Relaxed structures: Nb3B2

In Nb3B2, one Nb atom in 18 (6-fold site) was replaced by Al, Ge or Y. All runs used one cell of 30 atoms, in which the atoms and the lattice relaxed.

Al substituting for Nb (6-fold site) in Nb3B2 (P4/mbm), 1 in 18, relaxed in r2SCAN:
{"group": "Amm2", "cell": {"a": 9.877, "b": 8.711, "c": 8.819}, "sites": [["Al", "2a", 0, 0, 0.6573], ["B", "2b", 0.5, 0, 0.1068], ["B", "2b", 0.5, 0, 0.8974], ["B", "4c", 0.1671, 0, 0.1081], ["B", "4c", 0.1687, 0, 0.9007], ["B", "4e", 0.5, 0.1052, 0.4999], ["B", "8f", 0.169, 0.1049, 0.4954], ["Nb", "2a", 0, 0, 0.3184], ["Nb", "4c", 0.3326, 0, 0.6793], ["Nb", "4c", 0.3335, 0, 0.3216], ["Nb", "4d", 0, 0.1826, 0.0032], ["Nb", "4e", 0.5, 0.2495, 0.7511], ["Nb", "8f", 0.164, 0.2459, 0.7514], ["Nb", "8f", 0.3331, 0.1783, 0.0014]]}

Al substituting for Nb (6-fold site) in Nb3B2 (P4/mbm), 1 in 18, relaxed in PBEsol:
{"group": "Amm2", "cell": {"a": 9.799, "b": 8.661, "c": 8.758}, "sites": [["Al", "2a", 0, 0, 0.6604], ["B", "2b", 0.5, 0, 0.1072], ["B", "2b", 0.5, 0, 0.8967], ["B", "4c", 0.1673, 0, 0.1084], ["B", "4c", 0.1683, 0, 0.8998], ["B", "4e", 0.5, 0.1057, 0.4998], ["B", "8f", 0.1691, 0.1055, 0.4956], ["Nb", "2a", 0, 0, 0.3187], ["Nb", "4c", 0.3326, 0, 0.6791], ["Nb", "4c", 0.3335, 0, 0.3214], ["Nb", "4d", 0, 0.1823, 0.003], ["Nb", "4e", 0.5, 0.2495, 0.7509], ["Nb", "8f", 0.1642, 0.2462, 0.7512], ["Nb", "8f", 0.3332, 0.1784, 0.0013]]}

Al substituting for Nb (6-fold site) in Nb3B2 (P4/mbm), 1 in 18, relaxed in HSE06:
{"group": "Amm2", "cell": {"a": 9.844, "b": 8.672, "c": 8.783}, "sites": [["Al", "2a", 0, 0, 0.6579], ["B", "2b", 0.5, 0, 0.1074], ["B", "2b", 0.5, 0, 0.897], ["B", "4c", 0.167, 0, 0.1087], ["B", "4c", 0.1689, 0, 0.9004], ["B", "4e", 0.5, 0.1057, 0.4998], ["B", "8f", 0.1692, 0.1054, 0.495], ["Nb", "2a", 0, 0, 0.3183], ["Nb", "4c", 0.3325, 0, 0.679], ["Nb", "4c", 0.3336, 0, 0.3217], ["Nb", "4d", 0, 0.1825, 0.0035], ["Nb", "4e", 0.5, 0.2494, 0.751], ["Nb", "8f", 0.164, 0.2459, 0.7515], ["Nb", "8f", 0.3331, 0.1781, 0.0013]]}

Ge substituting for Nb (6-fold site) in Nb3B2 (P4/mbm), 1 in 18, relaxed in r2SCAN:
{"group": "Amm2", "cell": {"a": 9.913, "b": 8.63, "c": 8.908}, "sites": [["B", "2b", 0.5, 0, 0.108], ["B", "2b", 0.5, 0, 0.8987], ["B", "4c", 0.1677, 0, 0.1135], ["B", "4c", 0.17, 0, 0.9105], ["B", "4e", 0.5, 0.1058, 0.4998], ["B", "8f", 0.1732, 0.1074, 0.4887], ["Ge", "2a", 0, 0, 0.6343], ["Nb", "2a", 0, 0, 0.3178], ["Nb", "4c", 0.334, 0, 0.3213], ["Nb", "4c", 0.3357, 0, 0.6801], ["Nb", "4d", 0, 0.1831, 0.0063], ["Nb", "4e", 0.5, 0.2489, 0.752], ["Nb", "8f", 0.1617, 0.2387, 0.7518], ["Nb", "8f", 0.3331, 0.1781, 0.0032]]}

Ge substituting for Nb (6-fold site) in Nb3B2 (P4/mbm), 1 in 18, relaxed in PBEsol:
{"group": "Amm2", "cell": {"a": 9.827, "b": 8.593, "c": 8.835}, "sites": [["B", "2b", 0.5, 0, 0.1082], ["B", "2b", 0.5, 0, 0.8977], ["B", "4c", 0.1678, 0, 0.1132], ["B", "4c", 0.1692, 0, 0.9084], ["B", "4e", 0.5, 0.1063, 0.4996], ["B", "8f", 0.1729, 0.1077, 0.4896], ["Ge", "2a", 0, 0, 0.643], ["Nb", "2a", 0, 0, 0.3187], ["Nb", "4c", 0.334, 0, 0.3209], ["Nb", "4c", 0.3352, 0, 0.6795], ["Nb", "4d", 0, 0.1823, 0.0057], ["Nb", "4e", 0.5, 0.2489, 0.7515], ["Nb", "8f", 0.1621, 0.24, 0.7515], ["Nb", "8f", 0.3331, 0.1781, 0.0026]]}

Ge substituting for Nb (6-fold site) in Nb3B2 (P4/mbm), 1 in 18, relaxed in HSE06:
{"group": "Amm2", "cell": {"a": 9.873, "b": 8.601, "c": 8.862}, "sites": [["B", "2b", 0.5, 0, 0.1084], ["B", "2b", 0.5, 0, 0.8979], ["B", "4c", 0.1673, 0, 0.1135], ["B", "4c", 0.1697, 0, 0.909], ["B", "4e", 0.5, 0.1064, 0.4996], ["B", "8f", 0.1731, 0.1078, 0.4889], ["Ge", "2a", 0, 0, 0.6388], ["Nb", "2a", 0, 0, 0.3182], ["Nb", "4c", 0.3341, 0, 0.3218], ["Nb", "4c", 0.3352, 0, 0.6794], ["Nb", "4d", 0, 0.1833, 0.0064], ["Nb", "4e", 0.5, 0.2489, 0.7518], ["Nb", "8f", 0.1619, 0.2396, 0.7518], ["Nb", "8f", 0.333, 0.1778, 0.0028]]}

Y substituting for Nb (6-fold site) in Nb3B2 (P4/mbm), 1 in 18, relaxed in r2SCAN:
{"group": "Amm2", "cell": {"a": 9.96, "b": 8.799, "c": 8.86}, "sites": [["B", "2b", 0.5, 0, 0.1053], ["B", "2b", 0.5, 0, 0.8961], ["B", "4c", 0.1679, 0, 0.1065], ["B", "4c", 0.1733, 0, 0.9016], ["B", "4e", 0.5, 0.1046, 0.4989], ["B", "8f", 0.1724, 0.1049, 0.4942], ["Nb", "2a", 0, 0, 0.3173], ["Nb", "4c", 0.3349, 0, 0.32], ["Nb", "4c", 0.3353, 0, 0.6782], ["Nb", "4d", 0, 0.1783, 0.0015], ["Nb", "4e", 0.5, 0.2495, 0.7503], ["Nb", "8f", 0.1707, 0.2485, 0.251], ["Nb", "8f", 0.3349, 0.1789, 0.001], ["Y", "2a", 0, 0, 0.6824]]}

Y substituting for Nb (6-fold site) in Nb3B2 (P4/mbm), 1 in 18, relaxed in PBEsol:
{"group": "Amm2", "cell": {"a": 9.877, "b": 8.738, "c": 8.798}, "sites": [["B", "2b", 0.5, 0, 0.1057], ["B", "2b", 0.5, 0, 0.8954], ["B", "4c", 0.1678, 0, 0.107], ["B", "4c", 0.1733, 0, 0.9009], ["B", "4e", 0.5, 0.1051, 0.4989], ["B", "8f", 0.1721, 0.1056, 0.4946], ["Nb", "2a", 0, 0, 0.3176], ["Nb", "4c", 0.3348, 0, 0.3199], ["Nb", "4c", 0.3355, 0, 0.6783], ["Nb", "4d", 0, 0.1785, 0.0014], ["Nb", "4e", 0.5, 0.2496, 0.7503], ["Nb", "8f", 0.1704, 0.2488, 0.2508], ["Nb", "8f", 0.3348, 0.179, 0.001], ["Y", "2a", 0, 0, 0.6824]]}

Y substituting for Nb (6-fold site) in Nb3B2 (P4/mbm), 1 in 18, relaxed in HSE06:
{"group": "Amm2", "cell": {"a": 9.921, "b": 8.765, "c": 8.82}, "sites": [["B", "2b", 0.5, 0, 0.1059], ["B", "2b", 0.5, 0, 0.8958], ["B", "4c", 0.1678, 0, 0.1071], ["B", "4c", 0.1732, 0, 0.901], ["B", "4e", 0.5, 0.1051, 0.4989], ["B", "8f", 0.1723, 0.1054, 0.4941], ["Nb", "2a", 0, 0, 0.3173], ["Nb", "4c", 0.3348, 0, 0.6778], ["Nb", "4c", 0.3349, 0, 0.3202], ["Nb", "4d", 0, 0.1779, 0.0017], ["Nb", "4e", 0.5, 0.2494, 0.7503], ["Nb", "8f", 0.1707, 0.2483, 0.2512], ["Nb", "8f", 0.3349, 0.1787, 0.001], ["Y", "2a", 0, 0, 0.6819]]}
